Relaxed structures from a DFT study of N on O's site in NbO2 (I41/a)

They can include metastable forms and reference structures, such as a clean host or a free molecule. Learned potentials proposed many of the starting structures, and made any amorphous part.

A periodic cell (NNb32O63, net moment 1 μB), relaxed in DD-RSH-CAM:
96
Lattice="-6.8629 -6.8629 -2.9952 -6.8629 6.8629 -2.9952 0 0 -11.981" pbc="T T T"
O -12.001 0.392 -16.502
O -7.08 -5.159 -14.989
O -10.598 -1.713 -15.005
O -10.084 1.753 -15.039
O -7.041 1.715 -14.93
O -6.721 5.17 -14.909
Nb -8.722 -1.714 -14.801
N -12.022 0.262 -13.652
Nb -8.578 1.852 -13.664
O -5.137 -3.767 -13.618
Nb -5.143 -1.607 -13.609
Nb -5.142 5.04 -13.645
O -5.155 0.287 -13.516
O -5.14 3.105 -13.537
O -8.603 3.752 -13.46
O -8.613 -3.245 -13.447
O -8.579 -0.187 -13.431
Nb -11.988 -1.597 -13.226
Nb -1.832 -1.721 -12.166
Nb -8.441 -1.725 -12.147
Nb -11.855 1.624 -12.082
O -3.256 1.719 -12.062
O -7.219 -5.116 -12.036
O -6.507 -1.761 -11.964
O -3.778 -1.759 -11.977
O -7.182 1.718 -12.024
O -6.524 5.143 -12.007
O -10.445 -1.728 -11.87
O -9.962 1.694 -11.941
Nb -5.281 1.758 -11.855
Nb -5.307 -5.116 -11.833
Nb -8.4 5.139 -11.828
Nb -1.735 1.573 -10.67
O -5.146 0.219 -10.573
O -5.144 3.254 -10.551
O -5.139 -3.702 -10.477
O -8.545 -3.107 -10.466
O -8.519 -0.332 -10.473
O -1.774 -0.33 -10.47
O -8.533 3.611 -10.527
O -12.006 0.308 -10.37
Nb -8.567 -5.008 -10.328
Nb -5.132 -1.712 -10.268
Nb -8.546 1.57 -10.321
Nb -5.004 1.75 -9.178
O -6.645 -1.751 -8.974
O -3.63 -1.754 -8.969
O -10.065 1.712 -8.982
O -3.116 1.72 -8.953
O -7.051 -5.159 -8.942
O -10.605 -1.675 -8.947
O -7.013 1.721 -8.938
O -6.681 5.139 -8.893
Nb -8.708 -1.72 -8.799
Nb -8.552 1.859 -7.672
Nb -5.133 -1.556 -7.607
Nb -5.136 5.052 -7.594
O -5.147 -3.756 -7.451
O -8.53 -0.191 -7.452
O -1.688 -0.192 -7.533
O -5.131 0.319 -7.493
O -12.012 0.452 -7.474
O -5.132 3.143 -7.492
O -8.571 3.762 -7.476
O -8.581 -3.249 -7.443
Nb -12.008 -1.622 -7.261
Nb -1.824 -1.723 -6.179
Nb -5.303 -5.096 -6.129
Nb -8.446 -1.717 -6.149
O -3.24 1.727 -6.054
O -7.198 -5.149 -5.993
O -6.499 -1.753 -5.969
O -3.747 -1.753 -5.977
O -9.925 1.701 -6.014
O -7.166 1.722 -6.019
O -6.518 5.193 -5.964
O -10.445 -1.679 -5.937
Nb -11.82 1.667 -5.899
Nb -5.275 1.731 -5.828
Nb -8.429 5.147 -5.832
Nb -1.736 1.573 -4.68
O -5.141 0.169 -4.551
O -8.542 3.618 -4.553
O -5.134 -3.809 -4.51
O -8.565 -3.1 -4.498
O -8.533 -0.32 -4.496
O -1.741 -0.324 -4.488
O -5.154 3.233 -4.476
Nb -8.577 -5.004 -4.327
Nb -5.145 -1.814 -4.305
Nb -8.543 1.581 -4.323
Nb -4.996 1.695 -3.171
O -6.663 -1.757 -3.024
O -3.63 -1.75 -3.014
O -3.104 1.705 -2.995
O -1.728 -0.195 -1.545
